Relaxed structures: La2RhGe

One point defect at a time was put into La2RhGe: Rh vacancy; Rh interstitial; B interstitial. The perfect cell has 24 atoms. Its lattice was held, and the atoms relaxed.

La2RhGe (Amm2), relaxed in r2SCAN:
{"group": "Amm2", "cell": {"a": 4.327, "b": 4.402, "c": 10.677}, "sites": [["Ge", "2b", 0.5, 0, 0.5749], ["La", "2a", 0, 0, 0.9954], ["La", "2b", 0.5, 0, 0.279], ["Rh", "2a", 0, 0, 0.7209]]}

A neutral Rh vacancy in La2RhGe (Amm2), 24-atom cell, relaxed in r2SCAN:
{"group": "Imm2", "cell": {"a": 8.653, "b": 13.206, "c": 10.677}, "sites": [["Ge", "4c", 0.236, 0.5, 0.0804], ["Ge", "8e", 0.2466, 0.3368, 0.5653], ["La", "2a", 0, 0, 0.0165], ["La", "2b", 0, 0.5, 0.4766], ["La", "4c", 0.2405, 0.5, 0.7799], ["La", "4d", 0, 0.1608, 0.5121], ["La", "4d", 0, 0.3284, 0.9875], ["La", "8e", 0.2316, 0.3187, 0.2774], ["Rh", "2b", 0, 0.5, 0.2304], ["Rh", "4d", 0, 0.1587, 0.2251], ["Rh", "4d", 0, 0.3277, 0.7175]]}

A neutral Rh vacancy in La2RhGe (Amm2), 24-atom cell, relaxed in PBEsol:
{"group": "Imm2", "cell": {"a": 8.449, "b": 13.04, "c": 10.598}, "sites": [["Ge", "4c", 0.237, 0, 0.0725], ["Ge", "8e", 0.247, 0.1662, 0.5707], ["La", "2a", 0, 0, 0.4887], ["La", "2b", 0, 0.5, 0.0191], ["La", "4c", 0.2413, 0, 0.7804], ["La", "4d", 0, 0.1709, 0.9839], ["La", "4d", 0, 0.3388, 0.5056], ["La", "8e", 0.2328, 0.1724, 0.2789], ["Rh", "2a", 0, 0, 0.2268], ["Rh", "4d", 0, 0.1776, 0.7193], ["Rh", "4d", 0, 0.3388, 0.2211]]}

A neutral Rh interstitial in La2RhGe (Amm2), 24-atom cell, relaxed in r2SCAN:
{"group": "Imm2", "cell": {"a": 8.653, "b": 13.206, "c": 10.677}, "sites": [["Ge", "2a", 0, 0, 0.8086], ["Ge", "2b", 0, 0.5, 0.3123], ["Ge", "4d", 0, 0.1721, 0.3289], ["Ge", "4d", 0, 0.3203, 0.8305], ["La", "2a", 0, 0, 0.5217], ["La", "2b", 0, 0.5, 0.0286], ["La", "4c", 0.2127, 0.5, 0.763], ["La", "4d", 0, 0.1552, 0.0226], ["La", "4d", 0, 0.3404, 0.5219], ["La", "8e", 0.2499, 0.3343, 0.2328], ["Rh", "2a", 0, 0, 0.2146], ["Rh", "4c", 0.2481, 0.5, 0.4614], ["Rh", "8e", 0.2498, 0.1705, 0.4696]]}

A neutral Rh interstitial in La2RhGe (Amm2), 24-atom cell, relaxed in PBEsol:
{"group": "Imm2", "cell": {"a": 8.449, "b": 13.04, "c": 10.598}, "sites": [["Ge", "2a", 0, 0, 0.8133], ["Ge", "2b", 0, 0.5, 0.3194], ["Ge", "4d", 0, 0.1692, 0.3243], ["Ge", "4d", 0, 0.3199, 0.8263], ["La", "2a", 0, 0, 0.523], ["La", "2b", 0, 0.5, 0.0299], ["La", "4c", 0.2095, 0.5, 0.7605], ["La", "4d", 0, 0.1612, 0.0229], ["La", "4d", 0, 0.3354, 0.5232], ["La", "8e", 0.2488, 0.3358, 0.2355], ["Rh", "2a", 0, 0, 0.2016], ["Rh", "4c", 0.2486, 0, 0.9674], ["Rh", "8e", 0.2495, 0.1693, 0.4684]]}

A neutral B interstitial in La2RhGe (Amm2), 24-atom cell, relaxed in r2SCAN:
{"group": "Imm2", "cell": {"a": 8.653, "b": 13.206, "c": 10.677}, "sites": [["B", "2a", 0, 0, 0.7732], ["Ge", "4c", 0.2369, 0.5, 0.5826], ["Ge", "8e", 0.2447, 0.1658, 0.573], ["La", "2a", 0, 0, 0.4958], ["La", "2b", 0, 0.5, 0.9783], ["La", "4c", 0.1942, 0.5, 0.2833], ["La", "4d", 0, 0.1542, 0.9894], ["La", "4d", 0, 0.3319, 0.5007], ["La", "8e", 0.2435, 0.1708, 0.2785], ["Rh", "2a", 0, 0, 0.203], ["Rh", "2b", 0, 0.5, 0.7369], ["Rh", "4d", 0, 0.1434, 0.7155], ["Rh", "4d", 0, 0.3238, 0.2033]]}

A neutral B interstitial in La2RhGe (Amm2), 24-atom cell, relaxed in PBEsol:
{"group": "Imm2", "cell": {"a": 8.449, "b": 13.04, "c": 10.598}, "sites": [["B", "2a", 0, 0, 0.7798], ["Ge", "4c", 0.2422, 0.5, 0.5759], ["Ge", "8e", 0.2487, 0.3328, 0.0741], ["La", "2a", 0, 0, 0.5021], ["La", "2b", 0, 0.5, 0.9846], ["La", "4c", 0.1942, 0.5, 0.2837], ["La", "4d", 0, 0.1534, 0.9807], ["La", "4d", 0, 0.3307, 0.4963], ["La", "8e", 0.2472, 0.1662, 0.2782], ["Rh", "2a", 0, 0, 0.2127], ["Rh", "2b", 0, 0.5, 0.73], ["Rh", "4d", 0, 0.1467, 0.7106], ["Rh", "4d", 0, 0.3166, 0.2153]]}
